Relaxed structures: HfGeO4

In HfGeO4, one Ge atom in 4 was replaced by Si, Ga or Sb. All runs used one cell of 24 atoms, in which the atoms and the lattice relaxed.

HfGeO4 (P-421m), relaxed in r2SCAN:
{"group": "P-42_1m", "cell": {"a": 4.618, "c": 6.137}, "sites": [["Ge", "2c", 0, 0.5, 0.8837], ["Hf", "2c", 0, 0.5, 0.3679], ["O", "4e", 0.1858, 0.6858, 0.6473], ["O", "4e", 0.203, 0.703, 0.11]]}

HfGeO4 (P-421m), relaxed in PBEsol:
{"group": "P-42_1m", "cell": {"a": 4.623, "c": 6.143}, "sites": [["Ge", "2c", 0, 0.5, 0.8836], ["Hf", "2c", 0, 0.5, 0.3686], ["O", "4e", 0.1861, 0.6861, 0.6464], ["O", "4e", 0.2027, 0.7027, 0.1115]]}

HfGeO4 (P-421m), relaxed in r2SCAN+D3(BJ)-ATM:
{"group": "P-42_1m", "cell": {"a": 4.61, "c": 6.131}, "sites": [["Ge", "2c", 0, 0.5, 0.8839], ["Hf", "2c", 0, 0.5, 0.3681], ["O", "4e", 0.1859, 0.6859, 0.6474], ["O", "4e", 0.2032, 0.7032, 0.11]]}

Si substituting for Ge in HfGeO4 (P-421m), 1 in 4, relaxed in r2SCAN:
24
Lattice="-4.5965 4.5965 0 -4.5813 -4.5813 0 4.5889 -0.0076 6.0926" pbc="T T T"
O -3.254 -3.618 0.683
Si -4.585 -2.287 0.713
O -5.917 -0.955 0.683
O -1.355 -0.936 0.666
O -3.234 0.943 0.666
Ge -4.593 2.302 0.706
O -3.752 -1.454 2.065
O -0.836 1.462 2.065
Hf -6.883 0.011 2.219
Hf -2.294 0.004 2.233
O -5.444 1.451 2.155
O -3.742 3.153 2.155
Hf -0.004 2.294 3.811
Hf 0.004 -2.294 3.884
O -1.442 -0.849 3.936
O -3.147 0.856 3.936
O 1.442 0.849 3.956
O -1.45 3.74 3.956
O -3.652 -1.354 5.41
Ge -2.294 0.004 5.395
Ge 2.294 -0.004 5.399
O -0.937 1.361 5.41
O -0.889 -3.188 5.505
O 0.897 -1.401 5.505

Si substituting for Ge in HfGeO4 (P-421m), 1 in 4, relaxed in PBEsol:
24
Lattice="-4.6009 4.6009 0 -4.5852 -4.5852 0 4.593 -0.0078 6.097" pbc="T T T"
O -3.258 -3.62 0.693
Si -4.589 -2.289 0.714
O -5.92 -0.958 0.693
O -1.357 -0.935 0.676
O -3.236 0.943 0.676
Ge -4.597 2.304 0.706
O -3.754 -1.454 2.069
O -0.839 1.462 2.069
Hf -6.89 0.012 2.222
Hf -2.297 0.004 2.239
O -5.45 1.452 2.162
O -3.744 3.157 2.162
Hf -0.004 2.297 3.807
Hf 0.004 -2.297 3.883
O -1.442 -0.851 3.935
O -3.151 0.859 3.935
O 1.442 0.851 3.952
O -1.45 3.742 3.952
O -3.657 -1.356 5.404
Ge -2.297 0.004 5.399
Ge 2.297 -0.004 5.402
O -0.936 1.364 5.404
O -0.888 -3.188 5.504
O 0.896 -1.405 5.504

Si substituting for Ge in HfGeO4 (P-421m), 1 in 4, relaxed in r2SCAN+D3(BJ)-ATM:
24
Lattice="-4.5881 4.5881 0 -4.5729 -4.5729 0 4.5805 -0.0076 6.087" pbc="T T T"
O -3.249 -3.611 0.682
Si -4.577 -2.283 0.711
O -5.905 -0.955 0.682
O -1.352 -0.935 0.666
O -3.229 0.942 0.666
Ge -4.584 2.298 0.704
O -3.745 -1.451 2.063
O -0.835 1.459 2.063
Hf -6.871 0.011 2.218
Hf -2.29 0.004 2.232
O -5.434 1.448 2.153
O -3.735 3.147 2.153
Hf -0.004 2.29 3.806
Hf 0.004 -2.29 3.879
O -1.439 -0.847 3.934
O -3.141 0.855 3.934
O 1.439 0.847 3.953
O -1.447 3.733 3.953
O -3.645 -1.351 5.405
Ge -2.29 0.004 5.391
Ge 2.29 -0.004 5.395
O -0.936 1.358 5.405
O -0.889 -3.183 5.499
O 0.897 -1.398 5.499

Si substituting for Ge in HfGeO4 (P-421m), 1 in 4, relaxed in HISS:
24
Lattice="-4.5707 4.5707 0 -4.5574 -4.5574 0 4.564 -0.0066 6.0668" pbc="T T T"
O -3.234 -3.603 0.667
Si -4.561 -2.275 0.708
O -5.888 -0.948 0.667
O -1.348 -0.93 0.652
O -3.216 0.937 0.652
Ge -4.567 2.289 0.701
O -3.735 -1.45 2.056
O -5.411 1.445 2.142
O -0.829 1.456 2.056
O -3.724 3.132 2.142
Hf -6.846 0.01 2.207
Hf -2.282 0.003 2.218
Hf -0.003 2.282 3.802
Hf 0.003 -2.282 3.872
O -1.438 -0.841 3.924
O -3.126 0.848 3.924
O 1.438 0.841 3.944
O -1.444 3.723 3.944
O -3.633 -1.347 5.398
Ge -2.282 0.003 5.373
Ge 2.282 -0.003 5.378
O -0.931 1.354 5.398
O -0.887 -3.172 5.488
O 0.894 -1.392 5.488

Si substituting for Ge in HfGeO4 (P-421m), 1 in 4, relaxed in HSE06:
24
Lattice="-4.5957 4.5957 0 -4.5816 -4.5816 0 4.5887 -0.007 6.0861" pbc="T T T"
O -3.251 -3.622 0.677
Si -4.585 -2.287 0.713
O -5.92 -0.953 0.677
O -1.357 -0.934 0.661
O -3.232 0.941 0.661
Ge -4.592 2.301 0.706
O -3.754 -1.457 2.064
O -0.834 1.464 2.064
Hf -6.883 0.011 2.213
Hf -2.294 0.004 2.226
O -5.441 1.452 2.153
O -3.743 3.151 2.153
Hf -0.004 2.294 3.811
Hf 0.004 -2.294 3.884
O -1.444 -0.847 3.932
O -3.145 0.854 3.932
O 1.444 0.847 3.952
O -1.451 3.742 3.952
O -3.654 -1.356 5.408
Ge -2.294 0.004 5.388
Ge 2.294 -0.004 5.392
O -0.935 1.363 5.408
O -0.888 -3.186 5.503
O 0.895 -1.403 5.503

Ga substituting for Ge in HfGeO4 (P-421m), 1 in 4, relaxed in r2SCAN:
24
Lattice="-4.6478 4.6478 0 -4.646 -4.646 0 4.6469 -0.0009 6.1464" pbc="T T T"
O -3.243 -3.726 0.653
Ga -4.646 -2.323 0.731
O -6.05 -0.919 0.653
O -1.381 -0.942 0.669
O -3.266 0.943 0.669
Ge -4.647 2.324 0.724
O -3.757 -1.433 2.239
Hf -6.97 0.001 2.247
O -0.89 1.434 2.239
O -5.508 1.464 2.171
O -3.787 3.185 2.171
Hf -2.323 0 2.274
Hf 0 -2.323 3.917
Hf 0 2.323 3.855
O -1.458 -0.865 4
O -3.189 0.866 4
O 1.452 0.871 3.957
O -1.453 3.776 3.957
O -0.987 -3.311 5.408
O 0.988 -1.336 5.408
Ge -2.323 0 5.44
Ge 2.323 0 5.397
O -3.711 -1.387 5.49
O -0.936 1.388 5.49

Ga substituting for Ge in HfGeO4 (P-421m), 1 in 4, relaxed in PBEsol:
24
Lattice="-4.6514 4.6514 0 -4.6505 -4.6505 0 4.6509 -0.0004 6.1498" pbc="T T T"
O -3.247 -3.729 0.664
Ga -4.651 -2.325 0.73
O -6.055 -0.921 0.664
O -1.383 -0.942 0.679
O -3.268 0.942 0.679
Ge -4.651 2.326 0.725
O -3.759 -1.434 2.241
O -0.892 1.434 2.241
O -5.514 1.463 2.178
O -3.788 3.189 2.178
Hf -6.976 0.001 2.253
Hf -2.325 0 2.28
Hf 0 -2.325 3.917
Hf 0 2.325 3.851
O -1.458 -0.867 3.996
O -3.193 0.868 3.996
O 1.452 0.873 3.954
O -1.452 3.777 3.954
O -0.986 -3.312 5.403
O 0.987 -1.339 5.403
Ge -2.325 0 5.444
Ge 2.325 0 5.401
O -3.716 -1.39 5.483
O -0.935 1.39 5.483

Ga substituting for Ge in HfGeO4 (P-421m), 1 in 4, relaxed in r2SCAN+D3(BJ)-ATM:
24
Lattice="-4.6395 4.6395 0 -4.6381 -4.6381 0 4.6388 -0.0007 6.14" pbc="T T T"
O -3.238 -3.719 0.653
Ga -4.638 -2.319 0.729
O -6.039 -0.919 0.653
O -1.378 -0.941 0.668
O -3.261 0.942 0.668
Ge -4.639 2.32 0.723
O -3.751 -1.431 2.235
Hf -6.958 0.001 2.246
O -0.888 1.432 2.235
O -5.498 1.461 2.168
O -3.78 3.179 2.168
Hf -2.319 0 2.273
Hf 0 -2.319 3.912
Hf 0 2.319 3.85
O -1.455 -0.864 3.996
O -3.184 0.864 3.996
O 1.45 0.869 3.954
O -1.45 3.769 3.954
O -0.986 -3.306 5.403
O 0.987 -1.333 5.403
Ge -2.319 0 5.435
Ge 2.319 0 5.392
O -3.704 -1.384 5.484
O -0.935 1.385 5.484

Ga substituting for Ge in HfGeO4 (P-421m), 1 in 4, relaxed in HSE06:
24
Lattice="-4.6509 4.6509 0 -4.6464 -4.6464 0 4.6486 -0.0023 6.1415" pbc="T T T"
O -3.24 -3.73 0.647
O -6.056 -0.914 0.647
Ga -4.648 -2.322 0.739
O -1.384 -0.939 0.66
O -3.264 0.941 0.66
Ge -4.65 2.327 0.724
O -3.757 -1.431 2.241
Hf -6.973 0.003 2.232
O -0.892 1.434 2.241
O -5.507 1.47 2.168
O -3.793 3.184 2.168
Hf -2.324 0.001 2.28
Hf 0.001 -2.324 3.915
Hf -0.001 2.324 3.856
O -1.46 -0.864 4.001
O -3.189 0.866 4.001
O 1.455 0.868 3.951
O -1.458 3.781 3.951
O -0.989 -3.315 5.405
O 0.992 -1.334 5.405
Ge -2.324 0.001 5.439
Ge 2.324 -0.001 5.386
O -3.719 -1.393 5.491
O -0.93 1.395 5.491

Sb substituting for Ge in HfGeO4 (P-421m), 1 in 4, relaxed in r2SCAN:
24
Lattice="-4.6885 4.6885 0 -4.6824 -4.6824 0 4.6854 -0.0031 6.2433" pbc="T T T"
Sb -4.684 -2.34 0.734
O -6.143 -0.881 0.667
O -1.417 -0.924 0.688
O -7.913 0.89 0.667
O -3.268 0.927 0.688
Ge -4.687 2.346 0.728
O -5.557 1.476 2.183
O -3.817 3.216 2.183
Hf -7.028 0.005 2.344
Hf -2.343 0.002 2.317
O -3.78 -1.436 2.382
O -0.905 1.439 2.382
Hf 0.002 -2.343 3.877
O 1.464 0.877 4.003
Hf -0.002 2.343 4.021
O -1.467 3.808 4.003
O -1.465 -0.876 4.057
O -3.22 0.879 4.057
O -0.999 -3.343 5.395
O 1.002 -1.342 5.395
Ge -2.343 0.002 5.489
Ge 2.343 -0.002 5.476
O -3.746 -1.401 5.592
O -0.94 1.404 5.592

Sb substituting for Ge in HfGeO4 (P-421m), 1 in 4, relaxed in PBEsol:
24
Lattice="-4.6906 4.6906 0 -4.6853 -4.6853 0 4.6879 -0.0026 6.2491" pbc="T T T"
Sb -4.687 -2.341 0.736
O -6.149 -0.879 0.676
O -1.419 -0.923 0.697
O -7.915 0.887 0.676
O -3.268 0.926 0.697
Ge -4.689 2.347 0.73
O -5.562 1.474 2.191
O -3.817 3.219 2.191
Hf -2.344 0.001 2.323
O -3.782 -1.436 2.389
Hf -7.032 0.004 2.354
O -0.906 1.439 2.389
Hf 0.001 -2.344 3.878
O 1.463 0.88 4.003
Hf -0.001 2.344 4.02
O -1.466 3.808 4.003
O -1.465 -0.878 4.053
O -3.223 0.88 4.053
O -0.997 -3.342 5.391
O 1 -1.345 5.391
Ge -2.344 0.001 5.492
Ge 2.344 -0.001 5.482
O -3.748 -1.403 5.588
O -0.94 1.406 5.588

Sb substituting for Ge in HfGeO4 (P-421m), 1 in 4, relaxed in r2SCAN+D3(BJ)-ATM:
24
Lattice="-4.6792 4.6792 0 -4.6731 -4.6731 0 4.6762 -0.0031 6.2378" pbc="T T T"
Sb -4.675 -2.335 0.732
O -6.13 -0.879 0.667
O -1.413 -0.923 0.687
O -7.898 0.889 0.667
O -3.263 0.926 0.687
Ge -4.678 2.341 0.726
O -5.546 1.472 2.18
O -3.809 3.21 2.18
Hf -7.014 0.005 2.343
Hf -2.338 0.002 2.316
O -3.773 -1.433 2.379
O -0.903 1.437 2.379
Hf 0.002 -2.338 3.872
O 1.461 0.876 4.001
Hf -0.002 2.338 4.017
O -1.464 3.801 4.001
O -1.462 -0.874 4.054
O -3.214 0.877 4.054
O -0.997 -3.336 5.391
O 1 -1.34 5.391
Ge -2.338 0.002 5.485
Ge 2.338 -0.002 5.472
O -3.737 -1.397 5.587
O -0.939 1.4 5.587

Sb substituting for Ge in HfGeO4 (P-421m), 1 in 4, relaxed in HSE06:
24
Lattice="-4.6884 4.6884 0 -4.682 -4.682 0 4.6852 -0.0032 6.235" pbc="T T T"
Sb -4.684 -2.339 0.733
O -6.142 -0.881 0.662
O -1.419 -0.922 0.682
O -7.914 0.891 0.662
O -3.266 0.925 0.682
Ge -4.687 2.346 0.727
O -5.555 1.478 2.178
O -3.819 3.214 2.178
Hf -7.028 0.005 2.336
Hf -2.343 0.002 2.311
O -3.781 -1.436 2.379
O -0.905 1.44 2.379
Hf 0.002 -2.343 3.876
O 1.466 0.875 3.998
Hf -0.002 2.343 4.017
O -1.469 3.81 3.998
O -1.467 -0.874 4.053
O -3.218 0.877 4.053
O -0.997 -3.341 5.392
O 1 -1.344 5.392
Ge -2.343 0.002 5.481
Ge 2.343 -0.002 5.468
O -3.748 -1.404 5.59
O -0.937 1.407 5.59
